Relaxed structures: GaAl2N3

In GaAl2N3, one N atom in 12 (next to 2 Al and 2 Ga) was replaced by C, O or S. All runs used one cell of 24 atoms, in which the atoms and the lattice relaxed.

GaAl2N3 (P2), relaxed in r2SCAN (VASP):
{"group": "P2", "cell": {"a": 4.414, "b": 4.409, "c": 6.978, "beta": 108.44}, "sites": [["Al", "1a", 0, 0.5, 0], ["Al", "1c", 0.5, 0, 0], ["Al", "2e", 0.3345, 0.5, 0.669], ["Ga", "2e", 0.1659, 0, 0.3318], ["N", "1b", 0, 0.7369, 0.5], ["N", "1d", 0.5, 0.263, 0.5], ["N", "2e", 0.1753, 0.2553, 0.8382], ["N", "2e", 0.3371, 0.7447, 0.1618]]}

GaAl2N3 (started in P2), relaxed in PBEsol (Quantum ESPRESSO) (doubtful: it relaxed to a cell whose proportions differ from the given one's by over 8%):
{"group": "C222", "cell": {"a": 4.419, "b": 13.254, "c": 4.413}, "sites": [["Al", "2a", 0, 0, 0], ["Al", "2c", 0, 0.5, 0.5], ["Al", "4g", 0, 0.3344, 0], ["Ga", "4h", 0, 0.1659, 0.5], ["N", "4k", 0.25, 0.25, 0.2385], ["N", "8l", 0.2444, 0.4188, 0.7548]]}

C substituting for N (next to 2 Al and 2 Ga) in GaAl2N3 (P2), 1 in 12, relaxed in r2SCAN (VASP):
24
Lattice="4.4019 -0.0041 4.4023 -4.4019 0.0041 4.4023 2.2072 -6.7361 0" pbc="T T T"
N 1.11 -3.364 1.158
Al 2.193 -6.719 2.205
Al 0.002 -4.498 2.205
Al 2.184 -2.164 2.186
N -1.097 -3.366 3.246
N 1.062 -5.643 3.275
C 3.305 -3.37 3.263
N 1.106 -1.062 3.283
Ga -2.194 -4.5 4.401
Ga 2.214 -4.54 4.403
Ga -0.001 -2.232 4.401
Ga 4.395 -2.2 4.403
Al -2.201 0.002 4.385
Al 2.201 -0.002 4.412
N -1.073 -5.666 5.506
N 3.339 -5.66 5.546
N -1.122 -1.066 5.506
N 3.27 -1.08 5.546
N 1.097 -3.372 5.561
Al 0.023 -4.573 6.588
Al 2.205 -2.238 6.607
Al 0.014 -0.017 6.607
N 1.101 -5.675 7.686
N 1.145 -1.094 7.678

C substituting for N (next to 2 Al and 2 Ga) in GaAl2N3 (P2), 1 in 12, relaxed in PBEsol (Quantum ESPRESSO) (doubtful: it relaxed to a cell whose proportions differ from the given one's by over 8%):
24
Lattice="4.4048 -0.0031 4.4037 -4.4048 0.0031 4.4037 2.207 -6.7461 0" pbc="T T T"
N 1.109 -3.369 1.152
Al 2.193 -6.729 2.206
Al 0.001 -4.503 2.205
Al 2.186 -2.169 2.186
N 1.064 -5.648 3.279
N -1.099 -3.371 3.253
C 3.306 -3.375 3.275
N 1.104 -1.067 3.287
Ga -2.198 -4.505 4.402
Ga 2.214 -4.548 4.404
Ga 0 -2.238 4.402
Ga 4.398 -2.201 4.404
Al -2.202 0.002 4.386
Al 2.202 -0.002 4.413
N -1.079 -5.671 5.505
N 3.337 -5.666 5.547
N -1.119 -1.072 5.505
N 3.274 -1.084 5.547
N 1.098 -3.377 5.556
Al 0.021 -4.577 6.589
Al 2.206 -2.243 6.609
Al 0.014 -0.018 6.609
N 1.103 -5.679 7.69
N 1.143 -1.098 7.682

O substituting for N (next to 2 Al and 2 Ga) in GaAl2N3 (P2), 1 in 12, relaxed in r2SCAN (VASP):
24
Lattice="4.4238 0.0071 4.4303 -4.4238 -0.0071 4.4303 2.2012 -6.6313 0" pbc="T T T"
N 1.111 -3.323 1.176
Al 2.206 -6.627 2.222
Al -0.01 -4.435 2.217
Al 2.197 -2.17 2.186
O 3.313 -3.312 3.163
N 1.071 -5.557 3.302
N -1.111 -3.319 3.263
N 1.144 -1.081 3.302
Ga -2.218 -4.436 4.424
Ga -0.005 -2.203 4.424
Al -2.212 -0.004 4.428
Al 2.212 0.004 4.431
Ga 2.164 -4.472 4.486
Ga 4.461 -2.152 4.486
N -1.092 -5.564 5.56
N 3.339 -5.564 5.571
N 1.09 -3.308 5.606
N -1.13 -1.074 5.56
N 3.286 -1.06 5.571
Al 0.004 -4.461 6.616
Al 2.211 -2.196 6.647
Al -0.004 -0.005 6.653
N 1.057 -5.55 7.732
N 1.13 -1.074 7.733

O substituting for N (next to 2 Al and 2 Ga) in GaAl2N3 (P2), 1 in 12, relaxed in PBEsol (Quantum ESPRESSO) (doubtful: it relaxed to a cell whose proportions differ from the given one's by over 8%):
24
Lattice="4.4287 0.0064 4.4239 -4.4287 -0.0064 4.4239 2.2047 -6.6407 0" pbc="T T T"
N 1.112 -3.33 1.162
Al 2.21 -6.64 2.214
Al -0.01 -4.442 2.212
Al 2.201 -2.177 2.187
O 3.317 -3.317 3.197
N 1.075 -5.564 3.295
N -1.112 -3.324 3.264
N 1.141 -1.087 3.298
Ga -2.217 -4.446 4.416
Ga -0.007 -2.201 4.416
Al -2.214 -0.003 4.426
Al 2.214 0.003 4.422
Ga 2.151 -4.49 4.483
Ga 4.482 -2.144 4.483
N -1.095 -5.565 5.552
N 3.341 -5.563 5.553
N 1.093 -3.311 5.586
N -1.129 -1.082 5.552
N 3.292 -1.072 5.553
Al 0.004 -4.463 6.611
Al 2.215 -2.199 6.636
Al -0.005 -0.001 6.638
N 1.064 -5.554 7.722
N 1.13 -1.077 7.719

S substituting for N (next to 2 Al and 2 Ga) in GaAl2N3 (P2), 1 in 12, relaxed in r2SCAN (VASP):
24
Lattice="4.4947 -0.0129 4.489 -4.4947 0.0129 4.489 2.2666 -6.7441 0" pbc="T T T"
N 1.141 -3.384 1.183
Al 2.087 -2.037 2.094
Al 2.24 -6.702 2.234
Al 0.012 -4.499 2.239
N 1.08 -5.652 3.317
N -1.114 -3.366 3.301
S 3.381 -3.378 3.354
N 1.11 -1.034 3.353
Ga -2.236 -4.497 4.489
Ga 0.008 -2.235 4.489
Al -2.247 0.006 4.459
Al 2.247 -0.006 4.51
Ga 2.102 -4.714 4.666
Ga 4.659 -2.043 4.666
N -1.092 -5.662 5.591
N -1.136 -1.069 5.591
N 3.441 -5.684 5.668
N 1.126 -3.36 5.672
N 3.32 -1.073 5.668
Al 0.18 -4.708 6.583
Al 2.255 -2.245 6.728
Al 0.027 -0.042 6.723
N 1.157 -5.71 7.842
N 1.186 -1.092 7.806

S substituting for N (next to 2 Al and 2 Ga) in GaAl2N3 (P2), 1 in 12, relaxed in PBEsol (Quantum ESPRESSO) (doubtful: it relaxed to a cell whose proportions differ from the given one's by over 8%):
24
Lattice="4.4993 -0.0111 4.4924 -4.4993 0.0111 4.4924 2.2663 -6.7451 0" pbc="T T T"
N 1.14 -3.381 1.177
Al 2.089 -2.034 2.095
Al 2.238 -6.7 2.238
Al 0.01 -4.496 2.241
N 1.081 -5.646 3.325
N -1.116 -3.367 3.312
S 3.383 -3.378 3.352
N 1.107 -1.036 3.359
Ga -2.24 -4.498 4.492
Ga 0.007 -2.236 4.492
Al -2.25 0.006 4.46
Al 2.25 -0.006 4.515
Ga 2.107 -4.71 4.667
Ga 4.659 -2.046 4.667
N -1.099 -5.665 5.592
N -1.134 -1.069 5.592
N 3.437 -5.679 5.672
N 1.126 -3.364 5.669
N 3.328 -1.077 5.672
Al 0.177 -4.711 6.588
Al 2.257 -2.249 6.733
Al 0.028 -0.045 6.73
N 1.185 -1.099 7.817
N 1.159 -5.709 7.851
